Relaxed structures: TaNb7N8

The amount of V in TaNb7N8 was varied, by putting it in place of one Nb atom (site 5 of 7) in cells of 32 and 16 atoms. In each cell the atoms and the lattice relaxed.

V substituting for Nb (site 5 of 7) in TaNb7N8 (Pmm2), 7.14% V, relaxed in PBEsol (Quantum ESPRESSO):
{"group": "Fmm2", "cell": {"a": 5.892, "b": 10.976, "c": 20.398}, "sites": [["N", "8c", 0, 0.1228, 0.627], ["N", "8c", 0, 0.1249, 0.1253], ["N", "8c", 0, 0.125, 0.3741], ["N", "8c", 0, 0.1251, 0.8741], ["N", "16e", 0.2457, 0.1241, 0.7494], ["N", "16e", 0.2498, 0.1247, 0.0003], ["Nb", "4a", 0, 0, 0.2088], ["Nb", "4a", 0, 0, 0.4581], ["Nb", "4a", 0, 0, 0.9583], ["Nb", "8b", 0.25, 0.25, 0.1665], ["Nb", "8b", 0.25, 0.25, 0.4167], ["Nb", "8c", 0, 0.2495, 0.542], ["Nb", "8d", 0.2479, 0, 0.5846], ["Nb", "8d", 0.2491, 0, 0.832], ["Ta", "8c", 0, 0.2499, 0.7914], ["V", "4a", 0, 0, 0.7083]]}

V substituting for Nb (site 5 of 7) in TaNb7N8 (Pmm2), 14.3% V, relaxed in PBEsol (Quantum ESPRESSO):
16
Lattice="2.9375 0 0 0 5.4649 0 0 0 10.1545" pbc="T T T"
Nb 0 0 0.851
Nb 1.469 2.732 1.694
N 0 1.365 2.567
N 0 4.1 2.567
Nb 1.469 0 3.443
Ta 0 2.732 4.25
N 1.469 1.338 5.11
N 1.469 4.127 5.11
V 0 0 5.913
Nb 1.469 2.732 6.767
N 0 1.341 7.566
N 0 4.123 7.566
Nb 1.469 0 8.411
Nb 0 2.732 9.293
N 1.469 1.36 10.14
N 1.469 4.105 10.14

V substituting for Nb (site 5 of 7) in TaNb7N8 (Pmm2), 14.3% V, relaxed in r2SCAN (GPAW):
16
Lattice="2.95 0 0 0 5.532 0 0 0 10.1917" pbc="T T T"
Nb 0 0 0.853
Nb 1.475 2.766 1.703
N 0 1.381 2.577
N 0 4.151 2.577
Nb 1.475 0 3.456
Ta 0 2.766 4.26
N 1.475 1.363 5.116
N 1.475 4.169 5.116
V 0 0 5.931
Nb 1.475 2.766 6.791
N 0 1.362 7.605
N 0 4.17 7.605
Nb 1.475 0 8.444
Nb 0 2.766 9.332
N 1.475 1.376 10.18
N 1.475 4.156 10.18
